Relaxed structures: Au2Ag3

The outermost plane of Ag on both faces of a (0001) film of Au2Ag3 was replaced by Li, Cu or Pd. The film has 5 atoms in its cell. They relaxed, at the in-plane lattice that an earlier step gave it.

A (0001) film of Au2Ag3, about 12 Å thick ({111} on the underlying cubic axes), relaxed in PBEsol (our DFT code):
5
Lattice="2.8789 0 0 -1.4394 2.4932 0 0 0 22.476" pbc="T T F"
Ag 0 0 6.567
Au 0 1.662 8.912
Ag 1.439 0.831 11.238
Au 0 0 13.564
Ag 0 1.662 15.909

A (0001) film of Au2Ag3, about 12 Å thick ({111} on the underlying cubic axes), relaxed in r2SCAN (GPAW):
5
Lattice="2.8789 0 0 -1.4394 2.4932 0 0 0 22.476" pbc="T T F"
Ag 0 0 6.405
Au 0 1.662 8.844
Ag 1.439 0.831 11.238
Au 0 0 13.632
Ag 0 1.662 16.071

A (0001) film of Au2Ag3, about 12 Å thick ({111} on the underlying cubic axes), with Li for the outermost Ag, relaxed in PBEsol (our DFT code) (doubtful):
5
Lattice="2.8789 0 0 -1.4394 2.4932 0 0 0 22.3423" pbc="T T F"
Li 0 0 6.795
Au 0 1.662 8.789
Ag 1.439 0.831 11.171
Au 0 0 13.553
Li 0 1.662 15.547

A (0001) film of Au2Ag3, about 12 Å thick ({111} on the underlying cubic axes), with Li for the outermost Ag, relaxed in r2SCAN (GPAW):
5
Lattice="2.8789 0 0 -1.4394 2.4932 0 0 0 22.3423" pbc="T T F"
Li 0 0 6.704
Au 0 1.662 8.717
Ag 1.439 0.831 11.171
Au 0 0 13.626
Li 0 1.662 15.638

A (0001) film of Au2Ag3, about 12 Å thick ({111} on the underlying cubic axes), with Cu for the outermost Ag, relaxed in PBEsol (our DFT code) (doubtful):
5
Lattice="2.8789 0 0 -1.4394 2.4932 0 0 0 22.3423" pbc="T T F"
Cu 0 0 6.809
Au 0 1.662 8.835
Ag 1.439 0.831 11.171
Au 0 0 13.507
Cu 0 1.662 15.534

A (0001) film of Au2Ag3, about 12 Å thick ({111} on the underlying cubic axes), with Cu for the outermost Ag, relaxed in r2SCAN (GPAW):
5
Lattice="2.8789 0 0 -1.4394 2.4932 0 0 0 22.3423" pbc="T T F"
Cu 0 0 6.695
Au 0 1.662 8.773
Ag 1.439 0.831 11.171
Au 0 0 13.569
Cu 0 1.662 15.647

A (0001) film of Au2Ag3, about 12 Å thick ({111} on the underlying cubic axes), with Pd for the outermost Ag, relaxed in PBEsol (our DFT code):
5
Lattice="2.8789 0 0 -1.4394 2.4932 0 0 0 22.3423" pbc="T T F"
Pd 0 0 6.618
Au 0 1.662 8.851
Ag 1.439 0.831 11.171
Au 0 0 13.491
Pd 0 1.662 15.725

A (0001) film of Au2Ag3, about 12 Å thick ({111} on the underlying cubic axes), with Pd for the outermost Ag, relaxed in r2SCAN (GPAW):
5
Lattice="2.8789 0 0 -1.4394 2.4932 0 0 0 22.3423" pbc="T T F"
Pd 0 0 6.486
Au 0 1.662 8.782
Ag 1.439 0.831 11.171
Au 0 0 13.56
Pd 0 1.662 15.856
